Relaxed structures: Na3OI

Biaxial strain was applied to Na3OI in the (001) plane. Positive strain is tensile. Indices refer to the conventional cell of the ordered crystal (Pm-3m). The atoms and the rest of the lattice relaxed, so that the only stress is the imposed one.

Na3OI (Pm-3m), -2.4% biaxial strain in the (001) plane, relaxed in PBE (VASP):
{"group": "P4/mmm", "cell": {"a": 4.625, "c": 4.819}, "sites": [["I", "1a", 0, 0, 0], ["Na", "1c", 0.5, 0.5, 0], ["Na", "2e", 0, 0.5, 0.5], ["O", "1d", 0.5, 0.5, 0.5]]}

Na3OI (Pm-3m), -1.2% biaxial strain in the (001) plane, relaxed in PBE (VASP):
{"group": "P4/mmm", "cell": {"a": 4.682, "c": 4.777}, "sites": [["I", "1a", 0, 0, 0], ["Na", "1c", 0.5, 0.5, 0], ["Na", "2e", 0, 0.5, 0.5], ["O", "1d", 0.5, 0.5, 0.5]]}

Na3OI (Pm-3m), +1.2% biaxial strain in the (001) plane, relaxed in PBE (VASP):
{"group": "P4/mmm", "cell": {"a": 4.796, "c": 4.704}, "sites": [["I", "1a", 0, 0, 0], ["Na", "1c", 0.5, 0.5, 0], ["Na", "2e", 0, 0.5, 0.5], ["O", "1d", 0.5, 0.5, 0.5]]}

Na3OI (Pm-3m), +2.4% biaxial strain in the (001) plane, relaxed in PBE (VASP):
{"group": "P4/mmm", "cell": {"a": 4.853, "c": 4.671}, "sites": [["I", "1a", 0, 0, 0], ["Na", "1c", 0.5, 0.5, 0], ["Na", "2e", 0, 0.5, 0.5], ["O", "1d", 0.5, 0.5, 0.5]]}

Na3OI (Pm-3m), +2.4% biaxial strain in the (001) plane, other dimensions held, relaxed in PBE (VASP):
{"group": "P4/mmm", "cell": {"a": 4.853, "c": 4.739}, "sites": [["I", "1a", 0, 0, 0], ["Na", "1c", 0.5, 0.5, 0], ["Na", "2e", 0, 0.5, 0.5], ["O", "1d", 0.5, 0.5, 0.5]]}
